Relaxed structures: Ga2AlAs2Sb

A uniaxial stress strained Ga2AlAs2Sb along [100]. Positive strain is tensile. Indices refer to the conventional cell of the ordered crystal (Imm2). On the tetragonal axes of the simpler crystal in which Al and Ga aren't told apart, [100] is of the type <100>. The atoms and the rest of the lattice relaxed, so that the only stress is the imposed one.

Ga2AlAs2Sb (Imm2), relaxed in r2SCAN (VASP):
{"group": "Imm2", "cell": {"a": 4.128, "b": 4.131, "c": 17.482}, "sites": [["Al", "2b", 0, 0.5, 0.0087], ["As", "2a", 0, 0, 0.2459], ["As", "2a", 0, 0, 0.5874], ["Ga", "2b", 0, 0.5, 0.3249], ["Ga", "2b", 0, 0.5, 0.667], ["Sb", "2a", 0, 0, 0.9161]]}

Ga2AlAs2Sb (Imm2), relaxed in LDA (GPAW):
{"group": "Imm2", "cell": {"a": 4.091, "b": 4.094, "c": 17.301}, "sites": [["Al", "2b", 0, 0.5, 0.0083], ["As", "2a", 0, 0, 0.2461], ["As", "2a", 0, 0, 0.5872], ["Ga", "2b", 0, 0.5, 0.3254], ["Ga", "2b", 0, 0.5, 0.667], ["Sb", "2a", 0, 0, 0.916]]}

Ga2AlAs2Sb (Imm2), -0.75% uniaxial strain along [100], relaxed in r2SCAN (VASP):
{"group": "Imm2", "cell": {"a": 4.097, "b": 4.132, "c": 17.539}, "sites": [["Al", "2b", 0, 0.5, 0.0085], ["As", "2a", 0, 0, 0.246], ["As", "2a", 0, 0, 0.5876], ["Ga", "2b", 0, 0.5, 0.3248], ["Ga", "2b", 0, 0.5, 0.6668], ["Sb", "2a", 0, 0, 0.9163]]}

Ga2AlAs2Sb (Imm2), -0.75% uniaxial strain along [100], relaxed in PBEsol (VASP):
{"group": "Imm2", "cell": {"a": 4.093, "b": 4.127, "c": 17.505}, "sites": [["Al", "2a", 0, 0, 0.0084], ["As", "2b", 0, 0.5, 0.2461], ["As", "2b", 0, 0.5, 0.5879], ["Ga", "2a", 0, 0, 0.3247], ["Ga", "2a", 0, 0, 0.6669], ["Sb", "2b", 0, 0.5, 0.916]]}

Ga2AlAs2Sb (Imm2), -0.75% uniaxial strain along [100], relaxed in LDA (GPAW):
{"group": "Imm2", "cell": {"a": 4.06, "b": 4.095, "c": 17.362}, "sites": [["Al", "2b", 0, 0.5, 0.008], ["As", "2a", 0, 0, 0.2463], ["As", "2a", 0, 0, 0.5874], ["Ga", "2b", 0, 0.5, 0.3252], ["Ga", "2b", 0, 0.5, 0.6668], ["Sb", "2a", 0, 0, 0.9162]]}

Ga2AlAs2Sb (Imm2), -1.5% uniaxial strain along [100], relaxed in r2SCAN (VASP):
{"group": "Imm2", "cell": {"a": 4.066, "b": 4.133, "c": 17.596}, "sites": [["Al", "2b", 0, 0.5, 0.0083], ["As", "2a", 0, 0, 0.2462], ["As", "2a", 0, 0, 0.5878], ["Ga", "2b", 0, 0.5, 0.3246], ["Ga", "2b", 0, 0.5, 0.6667], ["Sb", "2a", 0, 0, 0.9164]]}

Ga2AlAs2Sb (Imm2), -1.5% uniaxial strain along [100], relaxed in PBEsol (VASP):
{"group": "Imm2", "cell": {"a": 4.062, "b": 4.127, "c": 17.565}, "sites": [["Al", "2b", 0, 0.5, 0.0082], ["As", "2a", 0, 0, 0.2463], ["As", "2a", 0, 0, 0.5881], ["Ga", "2b", 0, 0.5, 0.3245], ["Ga", "2b", 0, 0.5, 0.6668], ["Sb", "2a", 0, 0, 0.9162]]}

Ga2AlAs2Sb (Imm2), -1.5% uniaxial strain along [100], relaxed in LDA (GPAW):
{"group": "Imm2", "cell": {"a": 4.029, "b": 4.096, "c": 17.423}, "sites": [["Al", "2b", 0, 0.5, 0.0078], ["As", "2a", 0, 0, 0.2465], ["As", "2a", 0, 0, 0.5876], ["Ga", "2b", 0, 0.5, 0.325], ["Ga", "2b", 0, 0.5, 0.6666], ["Sb", "2a", 0, 0, 0.9164]]}

Ga2AlAs2Sb (Imm2), -2.25% uniaxial strain along [100], relaxed in r2SCAN (VASP):
{"group": "Imm2", "cell": {"a": 4.035, "b": 4.133, "c": 17.652}, "sites": [["Al", "2a", 0, 0, 0.0081], ["As", "2b", 0, 0.5, 0.2464], ["As", "2b", 0, 0.5, 0.588], ["Ga", "2a", 0, 0, 0.3244], ["Ga", "2a", 0, 0, 0.6665], ["Sb", "2b", 0, 0.5, 0.9166]]}

Ga2AlAs2Sb (Imm2), -2.25% uniaxial strain along [100], relaxed in PBEsol (VASP):
{"group": "Imm2", "cell": {"a": 4.031, "b": 4.128, "c": 17.624}, "sites": [["Al", "2a", 0, 0, 0.008], ["As", "2b", 0, 0.5, 0.2465], ["As", "2b", 0, 0.5, 0.5883], ["Ga", "2a", 0, 0, 0.3242], ["Ga", "2a", 0, 0, 0.6666], ["Sb", "2b", 0, 0.5, 0.9164]]}

Ga2AlAs2Sb (Imm2), -2.25% uniaxial strain along [100], relaxed in LDA (GPAW):
{"group": "Imm2", "cell": {"a": 3.999, "b": 4.097, "c": 17.483}, "sites": [["Al", "2a", 0, 0, 0.0076], ["As", "2b", 0, 0.5, 0.2467], ["As", "2b", 0, 0.5, 0.5878], ["Ga", "2a", 0, 0, 0.3248], ["Ga", "2a", 0, 0, 0.6665], ["Sb", "2b", 0, 0.5, 0.9166]]}

Ga2AlAs2Sb (Imm2), -2.25% uniaxial strain along [100], other dimensions held, relaxed in r2SCAN (VASP):
{"group": "Imm2", "cell": {"a": 4.035, "b": 4.132, "c": 17.481}, "sites": [["Al", "2b", 0, 0.5, 0.0082], ["As", "2a", 0, 0, 0.2464], ["As", "2a", 0, 0, 0.5881], ["Ga", "2b", 0, 0.5, 0.3243], ["Ga", "2b", 0, 0.5, 0.6665], ["Sb", "2a", 0, 0, 0.9166]]}

Ga2AlAs2Sb (Imm2), -2.25% uniaxial strain along [100], other dimensions held, relaxed in PBEsol (VASP):
{"group": "Imm2", "cell": {"a": 4.031, "b": 4.126, "c": 17.444}, "sites": [["Al", "2a", 0, 0, 0.0081], ["As", "2b", 0, 0.5, 0.2464], ["As", "2b", 0, 0.5, 0.5884], ["Ga", "2a", 0, 0, 0.3241], ["Ga", "2a", 0, 0, 0.6666], ["Sb", "2b", 0, 0.5, 0.9164]]}

Ga2AlAs2Sb (Imm2), -2.25% uniaxial strain along [100], other dimensions held, relaxed in LDA (GPAW):
{"group": "Imm2", "cell": {"a": 3.999, "b": 4.094, "c": 17.302}, "sites": [["Al", "2b", 0, 0.5, 0.0077], ["As", "2a", 0, 0, 0.2467], ["As", "2a", 0, 0, 0.5879], ["Ga", "2b", 0, 0.5, 0.3248], ["Ga", "2b", 0, 0.5, 0.6664], ["Sb", "2a", 0, 0, 0.9166]]}
